Relaxed structures: Hf3ZrSe8

Sheets with different numbers of (100) layers were taken from layered Hf3ZrSe8, stacked as in the bulk. Indices refer to the conventional cell of the ordered crystal (C2/m). On the hexagonal axes of the simpler crystal in which Zr and Hf aren't told apart, (100) is of the type {0001}. Each sheet stands free in vacuum, and its atoms and in-plane lattice relaxed.

Hf3ZrSe8 (C2/m), relaxed in PBE+D3(BJ) (VASP):
{"group": "C2/m", "cell": {"a": 12.14, "b": 7.444, "c": 6.439, "beta": 90.01}, "sites": [["Hf", "2c", 0, 0, 0.5], ["Hf", "4g", 0, 0.2498, 0], ["Se", "4i", 0.1304, 0, 0.167], ["Se", "4i", 0.1309, 0.5, 0.1638], ["Se", "8j", 0.131, 0.2481, 0.6678], ["Zr", "2d", 0, 0.5, 0.5]]}

A sheet of Hf3ZrSe8 (C2/m), 1 layer, relaxed in PBE+D3(BJ) (VASP):
12
Lattice="6.4623 0 0 0 7.4873 0 0 0 16.1826" pbc="T T F"
Se 5.384 0 6.511
Se 2.148 1.858 6.505
Se 5.406 3.744 6.505
Se 2.148 5.63 6.505
Hf 3.231 0 8.091
Hf 0 1.87 8.091
Zr 3.231 3.744 8.091
Hf 0 5.617 8.091
Se 1.078 0 9.672
Se 4.315 1.858 9.677
Se 1.057 3.744 9.677
Se 4.315 5.63 9.677

A sheet of Hf3ZrSe8 (C2/m), 2 layers, relaxed in PBE+D3(BJ) (VASP):
24
Lattice="6.4486 0 0 0 7.4721 0 0 0 22.2514" pbc="T T F"
Se 5.373 0 6.497
Se 2.145 1.855 6.492
Se 5.394 3.736 6.492
Se 2.145 5.617 6.492
Hf 3.224 0 8.081
Hf 0.001 1.866 8.079
Zr 3.225 3.736 8.087
Hf 0.001 5.606 8.079
Se 1.076 0 9.661
Se 4.307 1.853 9.668
Se 1.055 3.736 9.667
Se 4.307 5.619 9.668
Se 5.393 0 12.584
Se 2.141 1.883 12.583
Se 5.371 3.736 12.591
Se 2.141 5.589 12.583
Zr 3.223 0 14.164
Hf 6.447 1.87 14.172
Hf 3.224 3.736 14.171
Hf 6.447 5.602 14.172
Se 1.054 0 15.759
Se 4.303 1.881 15.759
Se 1.074 3.736 15.754
Se 4.303 5.591 15.759
